Relaxed structures: GeSb2Te4

Hydrostatic pressure was applied to GeSb2Te4. The atoms and the lattice relaxed at each pressure.

GeSb2Te4 (I-4m2), at 0.5 GPa, relaxed in r2SCAN (VASP):
{"group": "I-4m2", "cell": {"a": 6.059, "c": 11.988}, "sites": [["Ge", "2a", 0, 0, 0], ["Sb", "2b", 0, 0, 0.5], ["Sb", "2d", 0, 0.5, 0.75], ["Te", "4e", 0, 0, 0.2461], ["Te", "4f", 0, 0.5, 0.0039]]}

GeSb2Te4 (I-4m2), at 0.5 GPa, relaxed in LDA (VASP):
{"group": "I-4m2", "cell": {"a": 5.967, "c": 11.756}, "sites": [["Ge", "2a", 0, 0, 0], ["Sb", "2b", 0, 0, 0.5], ["Sb", "2d", 0, 0.5, 0.75], ["Te", "4e", 0, 0, 0.2448], ["Te", "4f", 0, 0.5, 0.0078]]}

GeSb2Te4 (I-4m2), at 1 GPa, relaxed in r2SCAN (VASP):
{"group": "I-4m2", "cell": {"a": 6.04, "c": 11.937}, "sites": [["Ge", "2a", 0, 0, 0], ["Sb", "2b", 0, 0, 0.5], ["Sb", "2d", 0, 0.5, 0.75], ["Te", "4e", 0, 0, 0.2459], ["Te", "4f", 0, 0.5, 0.0049]]}

GeSb2Te4 (I-4m2), at 1 GPa, relaxed in LDA (VASP):
{"group": "I-4m2", "cell": {"a": 5.95, "c": 11.711}, "sites": [["Ge", "2a", 0, 0, 0], ["Sb", "2b", 0, 0, 0.5], ["Sb", "2d", 0, 0.5, 0.75], ["Te", "4e", 0, 0, 0.2447], ["Te", "4f", 0, 0.5, 0.0087]]}

GeSb2Te4 (I-4m2), at 1.5 GPa, relaxed in r2SCAN (VASP):
{"group": "I-4m2", "cell": {"a": 6.023, "c": 11.89}, "sites": [["Ge", "2a", 0, 0, 0], ["Sb", "2b", 0, 0, 0.5], ["Sb", "2d", 0, 0.5, 0.75], ["Te", "4e", 0, 0, 0.2457], ["Te", "4f", 0, 0.5, 0.0057]]}

GeSb2Te4 (I-4m2), at 1.5 GPa, relaxed in LDA (VASP):
{"group": "I-4m2", "cell": {"a": 5.934, "c": 11.668}, "sites": [["Ge", "2a", 0, 0, 0], ["Sb", "2b", 0, 0, 0.5], ["Sb", "2d", 0, 0.5, 0.75], ["Te", "4e", 0, 0, 0.2446], ["Te", "4f", 0, 0.5, 0.0096]]}

GeSb2Te4 (I-4m2), at 2 GPa, relaxed in r2SCAN (VASP):
{"group": "I-4m2", "cell": {"a": 6.005, "c": 11.845}, "sites": [["Ge", "2a", 0, 0, 0], ["Sb", "2b", 0, 0, 0.5], ["Sb", "2d", 0, 0.5, 0.75], ["Te", "4e", 0, 0, 0.2455], ["Te", "4f", 0, 0.5, 0.0067]]}

GeSb2Te4 (I-4m2), at 2 GPa, relaxed in LDA (VASP):
{"group": "I-4m2", "cell": {"a": 5.919, "c": 11.627}, "sites": [["Ge", "2a", 0, 0, 0], ["Sb", "2b", 0, 0, 0.5], ["Sb", "2d", 0, 0.5, 0.75], ["Te", "4e", 0, 0, 0.2444], ["Te", "4f", 0, 0.5, 0.0105]]}
